Relaxed structures: TiS

In TiS, one Ti atom in 18 was replaced by Ag or Bi. All runs used one cell of 36 atoms, in which the atoms and the lattice relaxed.

TiS (P63/mmc), relaxed in HISS:
{"group": "P6_3/mmc", "cell": {"a": 3.204, "c": 6.43}, "sites": [["S", "2d", "1/3", "2/3", 0.75], ["Ti", "2a", 0, 0, 0]]}

Ag substituting for Ti in TiS (P63/mmc), 1 in 18, relaxed in r2SCAN:
{"group": "R-3m", "cell": {"a": 9.957, "c": 19.085}, "sites": [["Ag", "3a", 0, 0, 0], ["S", "18h", 0.0992, 0.5496, 0.7515], ["S", "18h", 0.1096, 0.2192, 0.7502], ["S", "18h", 0.1105, 0.221, 0.4183], ["Ti", "3b", 0, 0, 0.5], ["Ti", "6c", 0, 0, 0.1632], ["Ti", "6c", 0, 0, 0.3339], ["Ti", "18f", 0, 0.3486, 0], ["Ti", "18g", 0, 0.3355, 0.5]]}

Ag substituting for Ti in TiS (P63/mmc), 1 in 18, relaxed in PBEsol:
{"group": "R-3m", "cell": {"a": 9.741, "c": 19.122}, "sites": [["Ag", "3a", 0, 0, 0], ["S", "18h", 0.1011, 0.5506, 0.7523], ["S", "18h", 0.1103, 0.2206, 0.7498], ["S", "18h", 0.1108, 0.2217, 0.4173], ["Ti", "3b", 0, 0, 0.5], ["Ti", "6c", 0, 0, 0.1647], ["Ti", "6c", 0, 0, 0.3336], ["Ti", "18f", 0, 0.3417, 0], ["Ti", "18g", 0, 0.3338, 0.5]]}

Ag substituting for Ti in TiS (P63/mmc), 1 in 18, relaxed in r2SCAN+SOC:
{"group": "R-3m", "cell": {"a": 9.957, "c": 19.086}, "sites": [["Ag", "3a", 0, 0, 0], ["S", "18h", 0.0992, 0.5496, 0.7515], ["S", "18h", 0.1096, 0.2192, 0.7502], ["S", "18h", 0.1105, 0.2211, 0.4183], ["Ti", "3b", 0, 0, 0.5], ["Ti", "6c", 0, 0, 0.1632], ["Ti", "6c", 0, 0, 0.3339], ["Ti", "18f", 0, 0.3486, 0], ["Ti", "18g", 0, 0.3355, 0.5]]}

Ag substituting for Ti in TiS (P63/mmc), 1 in 18, relaxed in HSE06:
{"group": "R-3m", "cell": {"a": 9.811, "c": 19.182}, "sites": [["Ag", "3a", 0, 0, 0], ["S", "18h", 0.0983, 0.5491, 0.7513], ["S", "18h", 0.1095, 0.219, 0.75], ["S", "18h", 0.1106, 0.2211, 0.419], ["Ti", "3b", 0, 0, 0.5], ["Ti", "6c", 0, 0, 0.1632], ["Ti", "6c", 0, 0, 0.3341], ["Ti", "18f", 0, 0.3515, 0], ["Ti", "18g", 0, 0.3379, 0.5]]}

Ag substituting for Ti in TiS (P63/mmc), 1 in 18, relaxed in HISS:
{"group": "R-3m", "cell": {"a": 9.835, "c": 19.067}, "sites": [["Ag", "3a", 0, 0, 0], ["S", "18h", 0.0973, 0.5486, 0.7512], ["S", "18h", 0.1088, 0.2175, 0.7496], ["S", "18h", 0.1106, 0.2213, 0.4203], ["Ti", "3b", 0, 0, 0.5], ["Ti", "6c", 0, 0, 0.1628], ["Ti", "6c", 0, 0, 0.3349], ["Ti", "18f", 0, 0.3576, 0], ["Ti", "18g", 0, 0.3431, 0.5]]}

Bi substituting for Ti in TiS (P63/mmc), 1 in 18, relaxed in r2SCAN:
{"group": "R-3m", "cell": {"a": 9.949, "c": 19.468}, "sites": [["Bi", "3a", 0, 0, 0], ["S", "18h", 0.0946, 0.5473, 0.7563], ["S", "18h", 0.1108, 0.2215, 0.4175], ["S", "18h", 0.111, 0.2219, 0.7492], ["Ti", "3b", 0, 0, 0.5], ["Ti", "6c", 0, 0, 0.1679], ["Ti", "6c", 0, 0, 0.3337], ["Ti", "18f", 0, 0.3446, 0], ["Ti", "18g", 0, 0.336, 0.5]]}

Bi substituting for Ti in TiS (P63/mmc), 1 in 18, relaxed in PBEsol:
{"group": "R-3m", "cell": {"a": 9.759, "c": 19.448}, "sites": [["Bi", "3a", 0, 0, 0], ["S", "18h", 0.0943, 0.5471, 0.7562], ["S", "18h", 0.1107, 0.2214, 0.4169], ["S", "18h", 0.1111, 0.2222, 0.7495], ["Ti", "3b", 0, 0, 0.5], ["Ti", "6c", 0, 0, 0.1677], ["Ti", "6c", 0, 0, 0.3334], ["Ti", "18f", 0, 0.3404, 0], ["Ti", "18g", 0, 0.3338, 0.5]]}

Bi substituting for Ti in TiS (P63/mmc), 1 in 18, relaxed in r2SCAN+SOC:
{"group": "R-3m", "cell": {"a": 9.96, "c": 19.463}, "sites": [["Bi", "3a", 0, 0, 0], ["S", "18h", 0.0938, 0.5469, 0.7566], ["S", "18h", 0.1108, 0.2215, 0.4176], ["S", "18h", 0.1108, 0.2217, 0.7492], ["Ti", "3b", 0, 0, 0.5], ["Ti", "6c", 0, 0, 0.1678], ["Ti", "6c", 0, 0, 0.3338], ["Ti", "18f", 0, 0.3452, 0], ["Ti", "18g", 0, 0.336, 0.5]]}

Bi substituting for Ti in TiS (P63/mmc), 1 in 18, relaxed in HSE06:
{"group": "R-3m", "cell": {"a": 9.787, "c": 19.582}, "sites": [["Bi", "3a", 0, 0, 0], ["S", "18h", 0.0948, 0.5474, 0.7559], ["S", "18h", 0.111, 0.222, 0.4182], ["S", "18h", 0.111, 0.222, 0.7488], ["Ti", "3b", 0, 0, 0.5], ["Ti", "6c", 0, 0, 0.1677], ["Ti", "6c", 0, 0, 0.3339], ["Ti", "18f", 0, 0.3462, 0], ["Ti", "18g", 0, 0.3399, 0.5]]}

Bi substituting for Ti in TiS (P63/mmc), 1 in 18, relaxed in HISS:
{"group": "R-3m", "cell": {"a": 9.84, "c": 19.44}, "sites": [["Bi", "3a", 0, 0, 0], ["S", "18h", 0.095, 0.5475, 0.7551], ["S", "18h", 0.11, 0.2199, 0.7478], ["S", "18h", 0.111, 0.222, 0.4206], ["Ti", "3b", 0, 0, 0.5], ["Ti", "6c", 0, 0, 0.1679], ["Ti", "6c", 0, 0, 0.335], ["Ti", "18f", 0, 0.3588, 0], ["Ti", "18g", 0, 0.3484, 0.5]]}
